Relaxed structures: RbScO2

The outermost plane of Rb on both faces of a (110) film of RbScO2 was replaced by Na, K or Cs. The film has 20 atoms in its cell. They relaxed, at the in-plane lattice that an earlier step gave it.

A (110) film of RbScO2, about 10 Å thick (on the ordered crystal's own axes), relaxed in PBEsol:
20
Lattice="5.9722 0 0 -0.0934 5.9714 0 0 0 22.4089" pbc="T T F"
O 4.002 0.016 6.729
Rb 3.182 2.709 6.858
Sc 5.787 0.102 7.144
O 0.485 1.9 7.496
O 0.165 4.905 8.635
Sc 0.027 2.985 9.088
Rb 2.744 5.924 9.19
O 4.188 2.47 9.649
O 1.19 2.573 10.62
Rb 5.827 0.143 11.204
Sc 3.039 2.887 11.204
O 3.325 4.742 11.789
O 3.475 1.745 12.76
Rb -0.001 3.135 13.219
Sc 2.894 5.898 13.321
O 0.977 5.73 13.774
O 3.986 5.457 14.913
Sc 5.867 0.183 15.265
Rb 3.22 2.747 15.551
O 5.926 1.97 15.68

A (110) film of RbScO2, about 10 Å thick (on the ordered crystal's own axes), relaxed in r2SCAN:
20
Lattice="5.9722 0 0 -0.0934 5.9714 0 0 0 22.4089" pbc="T T F"
O 3.909 5.942 6.651
Rb 3.189 2.75 6.788
Sc 5.787 0.091 7.083
O 0.464 1.9 7.449
O 0.164 4.905 8.59
Sc 0.023 2.983 9.058
Rb 2.765 5.919 9.16
O 4.178 2.489 9.635
O 1.181 2.585 10.605
Rb 5.857 0.114 11.204
Sc 3.033 2.894 11.204
O 3.313 4.75 11.804
O 3.455 1.755 12.774
Rb 0.004 3.115 13.249
Sc 2.896 5.902 13.351
O 0.977 5.731 13.819
O 3.986 5.478 14.96
Sc 5.879 0.183 15.326
Rb 3.179 2.739 15.621
O -0.001 1.97 15.758

A (110) film of RbScO2, about 10 Å thick (on the ordered crystal's own axes), with Na for the outermost Rb, relaxed in PBEsol:
20
Lattice="5.9722 0 0 -0.0934 5.9714 0 0 0 21.9503" pbc="T T F"
O 4.074 0.435 6.591
Sc 5.854 0.228 6.912
Na 3.015 2.268 7.197
O 0.77 1.883 7.443
O 0.092 4.915 8.356
Sc 0.005 3.015 8.87
Rb 2.793 5.703 8.895
O 4.111 2.525 9.36
O 1.126 2.681 10.454
Rb 5.854 0.116 10.975
Sc 3.009 2.917 10.975
O 3.216 4.803 11.497
O 3.419 1.822 12.59
Rb 0.22 3.09 13.055
Sc 2.865 5.919 13.08
O 0.965 5.803 13.595
O 4.008 5.172 14.507
Na 3.659 2.921 14.753
Sc 5.742 0.115 15.038
O 5.508 1.891 15.359

A (110) film of RbScO2, about 10 Å thick (on the ordered crystal's own axes), with Na for the outermost Rb, relaxed in r2SCAN:
20
Lattice="5.9722 0 0 -0.0934 5.9714 0 0 0 21.9503" pbc="T T F"
O 4.078 0.453 6.527
Sc 5.858 0.226 6.859
Na 3.017 2.272 7.169
O 0.785 1.87 7.426
O 0.074 4.907 8.311
Sc 0.001 3.008 8.848
Rb 2.805 5.704 8.865
O 4.097 2.528 9.342
O 1.115 2.697 10.45
Rb 5.884 0.087 10.975
Sc 3.004 2.922 10.975
O 3.2 4.815 11.5
O 3.415 1.836 12.608
Rb 0.219 3.077 13.085
Sc 2.871 5.924 13.102
O 0.974 5.82 13.64
O 4.021 5.157 14.524
Na 3.654 2.92 14.781
Sc 5.744 0.111 15.091
O 5.489 1.887 15.423

A (110) film of RbScO2, about 10 Å thick (on the ordered crystal's own axes), with K for the outermost Rb, relaxed in PBEsol:
20
Lattice="5.9722 0 0 -0.0934 5.9714 0 0 0 21.9503" pbc="T T F"
O 4.005 0.139 6.531
K 3.127 2.564 6.776
Sc 5.795 0.132 6.92
O 0.567 1.893 7.309
O 0.14 4.906 8.4
Sc 0.026 2.99 8.865
Rb 2.74 5.887 8.961
O 4.177 2.468 9.406
O 1.182 2.592 10.407
Rb 5.825 0.145 10.975
Sc 3.04 2.887 10.975
O 3.305 4.749 11.543
O 3.476 1.757 12.544
Rb 0.036 3.14 12.989
Sc 2.89 5.899 13.085
O 0.976 5.755 13.55
O 3.994 5.375 14.641
Sc 5.837 0.175 15.03
K 3.364 2.805 15.174
O 5.802 1.964 15.42

A (110) film of RbScO2, about 10 Å thick (on the ordered crystal's own axes), with K for the outermost Rb, relaxed in r2SCAN:
20
Lattice="5.9722 0 0 -0.0934 5.9714 0 0 0 21.9503" pbc="T T F"
O 4.003 0.112 6.458
K 3.136 2.591 6.717
Sc 5.795 0.122 6.861
O 0.554 1.892 7.266
O 0.134 4.905 8.357
Sc 0.023 2.987 8.836
Rb 2.757 5.881 8.933
O 4.167 2.483 9.39
O 1.175 2.604 10.393
Rb 5.852 0.118 10.975
Sc 3.035 2.892 10.975
O 3.293 4.756 11.558
O 3.462 1.766 12.56
Rb 0.042 3.122 13.018
Sc 2.892 5.902 13.114
O 0.976 5.761 13.593
O 3.995 5.388 14.685
Sc 5.847 0.175 15.09
K 3.337 2.795 15.234
O 5.829 1.968 15.493

A (110) film of RbScO2, about 10 Å thick (on the ordered crystal's own axes), with Cs for the outermost Rb, relaxed in PBEsol:
20
Lattice="5.9722 0 0 -0.0934 5.9714 0 0 0 21.9503" pbc="T T F"
Cs 3.201 2.818 6.443
O 3.932 5.924 6.452
Sc 5.8 0.085 6.906
O 0.441 1.899 7.251
O 0.179 4.902 8.404
Sc 0.023 2.981 8.859
Rb 2.761 5.947 8.944
O 4.19 2.473 9.431
O 1.185 2.566 10.389
Rb 5.836 0.134 10.975
Sc 3.033 2.893 10.975
O 3.331 4.746 11.561
O 3.472 1.743 12.519
Rb -0.025 3.118 13.006
Sc 2.899 5.902 13.091
O 0.981 5.715 13.546
O 3.987 5.501 14.7
Sc 5.884 0.171 15.044
O 0.017 1.947 15.498
Cs 3.112 2.727 15.507

A (110) film of RbScO2, about 10 Å thick (on the ordered crystal's own axes), with Cs for the outermost Rb, relaxed in r2SCAN:
20
Lattice="5.9722 0 0 -0.0934 5.9714 0 0 0 21.9503" pbc="T T F"
Cs 3.194 2.842 6.341
O 3.942 5.9 6.359
Sc 5.805 0.079 6.845
O 0.43 1.898 7.21
O 0.172 4.901 8.358
Sc 0.017 2.979 8.831
Rb 2.786 5.937 8.909
O 4.18 2.489 9.417
O 1.175 2.582 10.378
Rb 5.867 0.104 10.975
Sc 3.027 2.9 10.975
O 3.315 4.757 11.572
O 3.456 1.753 12.533
Rb -0.014 3.093 13.041
Sc 2.9 5.908 13.119
O 0.981 5.723 13.592
O 3.988 5.511 14.74
Sc 5.89 0.166 15.105
O 0.041 1.938 15.591
Cs 3.087 2.733 15.609
